Relaxed structures: CaPbS2

In CaPbS2, one S atom in 14 was replaced by As, Se or Bi. All runs used one cell of 28 atoms, in which the atoms and the lattice relaxed.

As substituting for S in CaPbS2 (R-3m), 1 in 14, relaxed in PBEsol (VASP):
{"group": "R3", "cell": {"a": 10.789, "c": 20.275}, "sites": [["As", "3a", 0, 0, 0.1828], ["Ca", "3a", 0, 0, 0.9289], ["Ca", "9b", 0.0457, 0.2375, 0.5951], ["Ca", "9b", 0.1373, 0.718, 0.9301], ["Pb", "3a", 0, 0, 0.4267], ["Pb", "9b", 0.0474, 0.2351, 0.0989], ["Pb", "9b", 0.1425, 0.7154, 0.4273], ["S", "3a", 0, 0, 0.6729], ["S", "9b", 0.0458, 0.2363, 0.85], ["S", "9b", 0.0506, 0.2369, 0.3381], ["S", "9b", 0.1427, 0.7125, 0.1835], ["S", "9b", 0.1456, 0.7178, 0.6731]]}

Se substituting for S in CaPbS2 (R-3m), 1 in 14, relaxed in PBEsol (VASP):
{"group": "R3", "cell": {"a": 10.807, "c": 20.301}, "sites": [["Ca", "3a", 0, 0, 0.2145], ["Ca", "9b", 0.0462, 0.2371, 0.8808], ["Ca", "9b", 0.1388, 0.716, 0.2157], ["Pb", "3a", 0, 0, 0.7141], ["Pb", "9b", 0.0489, 0.2424, 0.3799], ["Pb", "9b", 0.1429, 0.7137, 0.7146], ["S", "3a", 0, 0, 0.9591], ["S", "9b", 0.0469, 0.2372, 0.1363], ["S", "9b", 0.0499, 0.238, 0.6249], ["S", "9b", 0.1424, 0.7126, 0.4696], ["S", "9b", 0.1451, 0.7164, 0.9594], ["Se", "3a", 0, 0, 0.4684]]}

Bi substituting for S in CaPbS2 (R-3m), 1 in 14, relaxed in PBEsol (VASP):
{"group": "R3", "cell": {"a": 10.89, "c": 20.314}, "sites": [["Bi", "3a", 0, 0, 0.3864], ["Ca", "3a", 0, 0, 0.6417], ["Ca", "9b", 0.0547, 0.7925, 0.3055], ["Ca", "9b", 0.1403, 0.4313, 0.6434], ["Pb", "3a", 0, 0, 0.145], ["Pb", "9b", 0.0466, 0.8092, 0.8101], ["Pb", "9b", 0.1352, 0.4182, 0.1416], ["S", "3a", 0, 0, 0.8983], ["S", "9b", 0.0412, 0.8082, 0.0547], ["S", "9b", 0.0579, 0.8186, 0.5636], ["S", "9b", 0.1442, 0.433, 0.3883], ["S", "9b", 0.1509, 0.4322, 0.9023]]}
